Relaxed structures from a DFT study of interstitial Ag in HfO2 (P21/c)

They can include metastable forms and reference structures, such as a clean host or a free molecule. Learned potentials proposed many of the starting structures, and made any amorphous part.

A periodic cell (AgHf24O48, charge +1), relaxed in DD-RSH-CAM:
73
Lattice="5.9776 -5.1817 -5.2301 5.9776 5.1817 -5.2301 3.3847 0 10.4407" pbc="T T T"
O 8.457 0.872 -7.042
Hf 10.164 -0.214 -6.784
Hf 7.308 -2.833 -6.36
Hf 7.3 2.41 -6.356
O 9.032 -1.747 -6.051
O 10.783 1.224 -5.284
O 11.386 -1.255 -5.169
O 6.232 -1.246 -5.09
O 6.18 3.929 -5.135
O 8.207 -3.691 -4.603
O 7.994 1.816 -4.445
Hf 9.934 -2.406 -4.276
Hf 9.726 2.83 -4.104
Hf 6.876 0.325 -3.774
Hf 11.965 0.199 -3.665
O 8.771 -0.654 -3.582
Ag 7.561 -2.344 -3.09
O 5.317 1.342 -2.778
O 5.262 -3.873 -2.705
O 10.425 1.369 -2.701
O 5.7 -1.348 -2.456
O 10.902 -1.341 -2.534
O 5.765 3.84 -2.535
O 2.513 0.907 -1.906
O 7.621 0.864 -1.87
O 7.56 -4.318 -1.784
O 12.713 0.871 -1.809
Hf 4.18 -0.201 -1.554
Hf 9.347 -0.183 -1.547
Hf 14.427 -0.203 -1.549
Hf 6.485 2.379 -1.141
Hf 6.305 -2.837 -0.912
O 3.03 -1.687 -0.791
O 8.095 -1.692 -0.804
O 8.168 3.459 -0.811
O 4.931 1.262 -0.173
O 9.98 1.257 -0.135
O 10.441 -1.254 0.08
O 5.31 -1.268 0.157
O 7.157 -3.465 0.838
O 7.183 1.716 0.767
O 12.275 1.722 0.785
Hf 8.9 -2.371 1.062
Hf 8.884 2.807 1.076
Hf 0.852 0.144 1.522
Hf 6.033 0.206 1.526
Hf 11.101 0.214 1.502
O 7.726 -0.882 1.811
O 12.812 -0.877 1.791
O 7.711 4.312 1.81
O 2.563 -0.897 1.862
O 9.546 -3.844 2.473
O 4.458 1.339 2.454
O 9.552 1.337 2.468
O 4.899 -1.308 2.734
O 10.028 -1.338 2.704
O 10.018 3.866 2.704
O 6.759 0.872 3.388
Hf 3.336 -0.201 3.699
Hf 8.469 -0.217 3.684
Hf 5.566 -2.782 4.135
Hf 5.575 2.374 4.107
O 7.296 -1.715 4.424
O 7.272 3.473 4.403
O 9.145 -3.907 5.111
O 3.992 1.274 5.081
O 9.126 1.275 5.063
O 4.469 -1.254 5.327
O 6.307 1.709 5.97
Hf 7.991 -2.383 6.304
Hf 7.995 2.805 6.273
Hf 5.127 0.217 6.709
O 6.831 -0.874 7.016

A periodic cell (AgHf24O48, charge +2, atomic moments summing to 0.9 μB), relaxed in r2SCAN:
73
Lattice="5.9776 -5.1817 -5.2301 5.9776 5.1817 -5.2301 3.3847 0 10.4407" pbc="T T T"
O 8.446 0.837 -6.984
Hf 10.139 -0.228 -6.663
Hf 7.254 -2.717 -6.297
Hf 7.289 2.346 -6.315
O 9.008 -1.746 -5.973
O 10.865 1.24 -5.275
O 11.351 -1.263 -5.068
O 6.245 -1.241 -5.127
O 6.217 3.933 -5.042
O 8.103 1.744 -4.428
O 7.978 -3.395 -4.287
Hf 9.822 -2.346 -4.086
Hf 9.857 2.715 -4.104
Hf 6.972 0.227 -3.738
Hf 12.032 0.193 -3.659
Hf 6.631 -4.979 -3.475
O 8.665 -0.838 -3.417
O 5.391 1.335 -2.759
O 10.448 1.316 -2.691
O 5.214 -3.81 -2.622
O 5.92 -1.374 -2.549
O 10.934 -1.35 -2.468
O 5.742 3.845 -2.412
O 7.628 0.847 -1.789
O 2.627 0.948 -1.823
O 12.744 0.851 -1.765
O 7.582 -4.356 -1.737
Hf 4.502 -0.205 -1.696
Hf 9.357 -0.218 -1.486
Hf 14.455 -0.216 -1.495
Hf 6.479 -2.807 -1.015
Hf 6.501 2.381 -1.043
O 3.154 -1.787 -0.883
O 8.199 -1.748 -0.793
O 8.198 3.458 -0.786
O 4.916 1.247 -0.128
O 9.999 1.258 -0.096
Ag 2.579 0 0.03
O 5.398 -1.259 0.098
O 10.496 -1.259 0.136
O 7.202 1.742 0.838
O 12.297 1.747 0.832
O 7.197 -3.447 0.862
Hf 8.925 -2.372 1.112
Hf 8.932 2.807 1.108
Hf 6.041 0.214 1.535
Hf 11.138 0.217 1.526
O 7.751 -0.852 1.805
O 12.866 -0.849 1.828
O 7.781 4.323 1.835
O 2.529 -0.949 1.882
O 9.602 -3.841 2.548
O 4.42 1.312 2.498
O 9.561 1.349 2.507
O 4.915 -1.342 2.722
O 10.047 -1.318 2.73
O 10.098 3.869 2.772
O 6.737 0.858 3.435
Hf 3.386 -0.208 3.743
Hf 8.463 -0.194 3.699
Hf 5.592 -2.811 4.158
Hf 5.586 2.374 4.162
O 7.32 -1.736 4.408
O 7.316 3.439 4.432
O 4.014 1.249 5.142
O 9.144 1.262 5.107
O 9.12 -3.924 5.172
O 4.526 -1.25 5.359
O 6.32 1.723 6.056
Hf 8.039 -2.375 6.284
Hf 8.017 2.8 6.313
Hf 5.154 0.207 6.758
O 6.935 -0.828 7.007

A periodic cell (AgHf24O48, atomic moments summing to 0.8 μB), relaxed in r2SCAN:
73
Lattice="5.9776 -5.1817 -5.2301 5.9776 5.1817 -5.2301 3.3847 0 10.4407" pbc="T T T"
O 8.428 0.815 -7.015
Hf 10.143 -0.211 -6.694
Hf 7.265 -2.779 -6.295
Hf 7.311 2.37 -6.312
O 9.008 -1.743 -5.993
O 10.859 1.257 -5.318
O 6.206 -1.222 -5.143
O 11.322 -1.221 -5.067
O 6.199 3.919 -5.067
O 8.071 1.695 -4.473
O 7.841 -3.237 -4.256
Hf 9.784 2.806 -4.177
Hf 9.77 -2.262 -4.087
Hf 6.886 0.243 -3.732
Hf 12.002 0.243 -3.68
Hf 6.685 -5.007 -3.566
O 8.641 -0.767 -3.424
O 8.326 3.995 -3.153
O 5.331 1.335 -2.765
O 5.224 -3.84 -2.676
O 10.439 1.368 -2.717
O 5.849 -1.357 -2.559
O 10.906 -1.301 -2.47
O 5.699 3.856 -2.433
O 7.601 -4.342 -1.794
O 2.524 0.901 -1.799
O 7.631 0.899 -1.819
O 12.73 0.885 -1.785
Hf 4.314 -0.23 -1.623
Hf 9.341 -0.181 -1.504
Hf 14.433 -0.217 -1.504
Hf 6.456 -2.794 -1.083
Hf 6.498 2.401 -1.079
O 3.113 -1.834 -0.915
O 8.202 -1.733 -0.833
O 8.137 3.525 -0.659
O 5.015 1.316 -0.167
O 9.982 1.275 -0.108
O 5.509 -1.302 0.062
O 10.478 -1.249 0.126
Ag 3.109 0.249 0.603
O 7.212 -3.472 0.803
O 7.224 1.714 0.829
O 12.289 1.737 0.814
Hf 8.906 -2.37 1.086
Hf 8.903 2.817 1.141
Hf 6.011 0.212 1.505
Hf 11.124 0.219 1.52
O 7.729 -0.871 1.801
O 12.833 -0.861 1.806
O 7.722 4.315 1.863
O 9.546 -3.842 2.519
O 9.552 1.334 2.506
O 4.42 1.385 2.513
O 4.893 -1.299 2.734
O 10.034 -1.339 2.725
O 10.046 3.865 2.755
O 6.729 0.869 3.415
Hf 8.457 -0.2 3.686
Hf 3.339 -0.25 3.758
Hf 5.57 -2.79 4.145
Hf 5.562 2.377 4.143
O 7.291 -1.719 4.408
O 7.28 3.457 4.428
O 9.086 -3.934 5.134
O 4 1.249 5.132
O 9.103 1.269 5.095
O 4.504 -1.254 5.368
O 6.301 1.721 6.031
Hf 8.038 -2.366 6.288
Hf 8.004 2.793 6.31
Hf 5.133 0.226 6.773
O 6.878 -0.845 6.992
